Cubic Fe8Ni15C6 from first principles

The starting structure is that of Ni23B6 (Fm-3m), with the Ni on one of its sites replaced by Fe, and B replaced by C.

VASP relaxed the atoms and the lattice in PBE, with PBE PAW potentials (C, Fe_pv, Ni_pv), a 520 eV cutoff, Gaussian smearing of 0.1 eV and 5×5×5 k-points along the computed cell's own vectors. The spins are collinear and spin–orbit coupling is left out, so no moment has an orbital part. An atom's moment is the part within a sphere round it, so the atoms' moments needn't add up to the cell's. In a test, such moments on V to Ni lay typically 0.2 to 0.4 μB from measured ordered moments. In a test, a search of spin orders like the one below ended with antiparallel spins for three in four known antiferromagnets, and with parallel ones for seven in eight ferromagnets.

Computing times, on virtual CPUs of a shared server
Method | k-points | Work | Runs | Total CPU time
PBE (VASP) | 5×5×5 | 1 cell of 29 atoms, relaxed | 5 | 4.6 h
A total includes any relaxation, mostly from another method's geometry, and further runs for band edges, spin states, other properties or references, whose cells and meshes can differ.

The PBE formation energy is against the pure elements, each relaxed by the same method, and has no fitted corrections. In a test on known compounds, such values lay typically 0.05 eV per atom from measured enthalpies, and over 0.18 in one case of ten.

Property | Method and value
Net spin moment of the 29-atom cell | PBE gives 18.94 μB
Formation energy | PBE gives 0.095 eV/atom
Volume | PBE gives 9.57 Å³ per atom

In PBE the state given has parallel spins, and no gap or one of under 0.1 eV. Its spins started with sizes of 3 μB on Fe and 1.5 μB on Ni. The crystal was first relaxed from a start with parallel spins, and two other patterns of signs were then tried at that geometry. The first state is the one given. The nearest other had antiparallel spins that don't cancel, with a net moment of 2.72 μB for this cell, and lay 36 meV per atom of Fe or Ni above it. An order that wasn't tried may lie lower. The relaxation kept the symmetry of the atoms and their starting spins. Any distortions of under 0.02 Å were then averaged out.

As the formation energy is positive, the crystal is unstable against its elements in this method.

The crystal is cubic, Fm-3m (No. 225), with a = 10.354 Å. These and the sites are of the conventional cell, and the computed one has 29 atoms.

Element | Site | Position | Spin moment in PBE (μB)
C | 24e | 0, 0, 0.2775 | −0.07
Fe | 32f | 0.1176, 0.1176, 0.3824 | 1.86
Ni | 48h | 0, 0.1683, 0.1683 | 0.21
Ni | 8c | 1/4, 1/4, 1/4 | 0.85
Ni | 4a | 0, 0, 0 | 0.62